Computed properties of Cs2Ag2Br5I (Fmm2)

This crystal was modelled from Cs2Au2Br5Cl (Fmm2; itself made from CsAuBr3 by substitution) by replacing Cl by I, then replacing Au by Ag.

GPAW relaxed the cell in PBE, with GPAW's PBE PAW data sets, plane waves to 550 eV, Gaussian smearing of 0.02 eV. A copy was also relaxed with the machine-learned potential PET-OMat-S.

Computing times, on virtual CPUs of a shared server
Method | k-points | One run
PBE (GPAW) | 4×4×4 | 4.2 min on 2 CPUs
TPSS (Quantum ESPRESSO) | 4×4×4 | not given
PET-OMat-S | n/a | under 1 s on 1 CPU
One run is the wall time to compute the 10-atom cell from scratch, at fixed geometry with those k-points, plus any analysis of its bands, orbitals and charges, which differs between methods.

The relaxed crystal lies within 0.1 Å of the higher symmetry I-42m. In a test of crystals so near a higher symmetry, about one in twenty had stopped over 1 meV per atom short of its minimum. The formation energy's elemental references include the Br2 molecule and the I2 molecule.

The crystal is orthorhombic, Fmm2 (No. 42), with a = 11.521 Å, b = 11.543 Å, c = 11.056 Å. Its sites are I 4a (0, 0, 0.2495); Br 8c (0, 0.2798, 0.0002), 8d (0.2794, 0, 0.4997), 4a (0, 0, 0.7505); Cs 8b (1/4, 1/4, 0.2500); Ag 4a (0, 0, 0.9943), 4a (0, 0, 0.5056). Ag has 5 Br at 2.54 to 3.23 and 1 I at 2.82 to 2.83 Å.

Method | Formation energy (eV/atom) | Volume per atom (Å³) | Bulk modulus (GPa) | Highest TO phonon at Γ (cm⁻¹)
PBE | −1.003 | 36.76 | 12 | 215
PET-OMat-S | −1.028 | 36.64 | 11 | 210

It has no band gap in PBE.

At 0 K, PBE finds no imaginary vibration at the zone centre.